Relaxed structures: SrCu2O3

In SrCu2O3, one Sr atom in 8 was replaced by Y, La or Lu. All runs used one cell of 48 atoms, in which the atoms and the lattice relaxed.

Y substituting for Sr in SrCu2O3 (Pmmn), 1 in 8, relaxed in PBE:
{"group": "Amm2", "cell": {"a": 11.517, "b": 7.997, "c": 14.092}, "sites": [["Cu", "4c", 0.166, 0, 0.4964], ["Cu", "4c", 0.1661, 0, 0.2554], ["Cu", "4c", 0.1667, 0, 0.7494], ["Cu", "4c", 0.1669, 0, 0.0019], ["Cu", "8f", 0.3349, 0.2496, 0.7549], ["Cu", "8f", 0.3351, 0.2497, 0.9939], ["O", "2a", 0, 0, 0.0013], ["O", "2a", 0, 0, 0.2505], ["O", "2a", 0, 0, 0.5021], ["O", "2a", 0, 0, 0.7511], ["O", "4c", 0.3338, 0, 0.4876], ["O", "4c", 0.3342, 0, 0.2625], ["O", "4c", 0.335, 0, 0.7464], ["O", "4c", 0.3354, 0, 0.0028], ["O", "4e", 0.5, 0.2286, 0.4853], ["O", "4e", 0.5, 0.2297, 0.2596], ["O", "8f", 0.1706, 0.2495, 0.7513], ["O", "8f", 0.1708, 0.2493, 0.0001], ["Sr", "2b", 0.5, 0, 0.1274], ["Sr", "2b", 0.5, 0, 0.6211], ["Sr", "2b", 0.5, 0, 0.8741], ["Sr", "4d", 0, 0.2479, 0.8759], ["Sr", "4d", 0, 0.2499, 0.1259], ["Y", "2b", 0.5, 0, 0.3739]]}

Y substituting for Sr in SrCu2O3 (Pmmn), 1 in 8, relaxed in r2SCAN:
{"group": "Amm2", "cell": {"a": 11.446, "b": 7.882, "c": 13.831}, "sites": [["Cu", "4c", 0.1662, 0, 0.4964], ["Cu", "4c", 0.1663, 0, 0.2545], ["Cu", "4c", 0.1663, 0, 0.7493], ["Cu", "4c", 0.1663, 0, 0.0015], ["Cu", "8f", 0.3348, 0.2499, 0.755], ["Cu", "8f", 0.3348, 0.25, 0.9942], ["O", "2a", 0, 0, 0.001], ["O", "2a", 0, 0, 0.2504], ["O", "2a", 0, 0, 0.501], ["O", "2a", 0, 0, 0.7504], ["O", "4c", 0.3336, 0, 0.7471], ["O", "4c", 0.3337, 0, 0.0022], ["O", "4c", 0.3344, 0, 0.4874], ["O", "4c", 0.3346, 0, 0.2622], ["O", "4e", 0.5, 0.2333, 0.4881], ["O", "4e", 0.5, 0.2338, 0.2596], ["O", "8f", 0.1708, 0.2499, 0.7511], ["O", "8f", 0.1709, 0.2499, 0.9998], ["Sr", "2b", 0.5, 0, 0.1259], ["Sr", "2b", 0.5, 0, 0.6231], ["Sr", "2b", 0.5, 0, 0.8744], ["Sr", "4d", 0, 0.2486, 0.8755], ["Sr", "4d", 0, 0.25, 0.1255], ["Y", "2b", 0.5, 0, 0.3744]]}

La substituting for Sr in SrCu2O3 (Pmmn), 1 in 8, relaxed in PBE:
{"group": "Amm2", "cell": {"a": 11.558, "b": 8.006, "c": 14.212}, "sites": [["Cu", "4c", 0.1652, 0, 0.2524], ["Cu", "4c", 0.1652, 0, 0.4986], ["Cu", "4c", 0.1654, 0, 0.7498], ["Cu", "4c", 0.1655, 0, 0.0011], ["Cu", "8f", 0.3341, 0.249, 0.7511], ["Cu", "8f", 0.3341, 0.2491, 0.998], ["La", "2b", 0.5, 0, 0.3744], ["O", "2a", 0, 0, 0.0009], ["O", "2a", 0, 0, 0.2507], ["O", "2a", 0, 0, 0.5015], ["O", "2a", 0, 0, 0.7512], ["O", "4c", 0.332, 0, 0.4944], ["O", "4c", 0.332, 0, 0.2552], ["O", "4c", 0.3321, 0, 0.748], ["O", "4c", 0.3321, 0, 0.0014], ["O", "4e", 0.5, 0.2407, 0.4935], ["O", "4e", 0.5, 0.2408, 0.2537], ["O", "8f", 0.1698, 0.2498, 0.7505], ["O", "8f", 0.1699, 0.2498, 0.0003], ["Sr", "2b", 0.5, 0, 0.1233], ["Sr", "2b", 0.5, 0, 0.6257], ["Sr", "2b", 0.5, 0, 0.8744], ["Sr", "4d", 0, 0.2491, 0.8756], ["Sr", "4d", 0, 0.25, 0.1256]]}

La substituting for Sr in SrCu2O3 (Pmmn), 1 in 8, relaxed in r2SCAN:
{"group": "Amm2", "cell": {"a": 11.476, "b": 7.899, "c": 13.975}, "sites": [["Cu", "4c", 0.1651, 0, 0.2519], ["Cu", "4c", 0.1651, 0, 0.4989], ["Cu", "4c", 0.1652, 0, 0.7499], ["Cu", "4c", 0.1652, 0, 0.0009], ["Cu", "8f", 0.334, 0.2491, 0.7508], ["Cu", "8f", 0.334, 0.2491, 0.9983], ["La", "2b", 0.5, 0, 0.3744], ["O", "2a", 0, 0, 0.0009], ["O", "2a", 0, 0, 0.2507], ["O", "2a", 0, 0, 0.5012], ["O", "2a", 0, 0, 0.7511], ["O", "4c", 0.3311, 0, 0.7483], ["O", "4c", 0.3312, 0, 0.0011], ["O", "4c", 0.3319, 0, 0.4949], ["O", "4c", 0.3319, 0, 0.2545], ["O", "4e", 0.5, 0.2434, 0.4949], ["O", "4e", 0.5, 0.2434, 0.2531], ["O", "8f", 0.17, 0.25, 0.7504], ["O", "8f", 0.17, 0.25, 0.0003], ["Sr", "2b", 0.5, 0, 0.1227], ["Sr", "2b", 0.5, 0, 0.6263], ["Sr", "2b", 0.5, 0, 0.8744], ["Sr", "4d", 0, 0.2494, 0.8755], ["Sr", "4d", 0, 0.25, 0.1255]]}

Lu substituting for Sr in SrCu2O3 (Pmmn), 1 in 8, relaxed in PBE:
{"group": "Amm2", "cell": {"a": 11.505, "b": 7.995, "c": 14.066}, "sites": [["Cu", "4c", 0.1662, 0, 0.4962], ["Cu", "4c", 0.1665, 0, 0.2566], ["Cu", "4c", 0.167, 0, 0.7494], ["Cu", "4c", 0.1674, 0, 0.0024], ["Cu", "8f", 0.3351, 0.2497, 0.7556], ["Cu", "8f", 0.3354, 0.25, 0.4925], ["Lu", "2b", 0.5, 0, 0.3731], ["O", "2a", 0, 0, 0.0018], ["O", "2a", 0, 0, 0.2509], ["O", "2a", 0, 0, 0.5026], ["O", "2a", 0, 0, 0.7515], ["O", "4c", 0.3339, 0, 0.4862], ["O", "4c", 0.3351, 0, 0.2648], ["O", "4c", 0.3357, 0, 0.7458], ["O", "4c", 0.3365, 0, 0.003], ["O", "4e", 0.5, 0.2249, 0.4816], ["O", "4e", 0.5, 0.2275, 0.26], ["O", "8f", 0.1707, 0.2495, 0.7518], ["O", "8f", 0.1711, 0.2491, 0.0004], ["Sr", "2b", 0.5, 0, 0.1283], ["Sr", "2b", 0.5, 0, 0.6196], ["Sr", "2b", 0.5, 0, 0.8737], ["Sr", "4d", 0, 0.2476, 0.8763], ["Sr", "4d", 0, 0.2497, 0.1263]]}
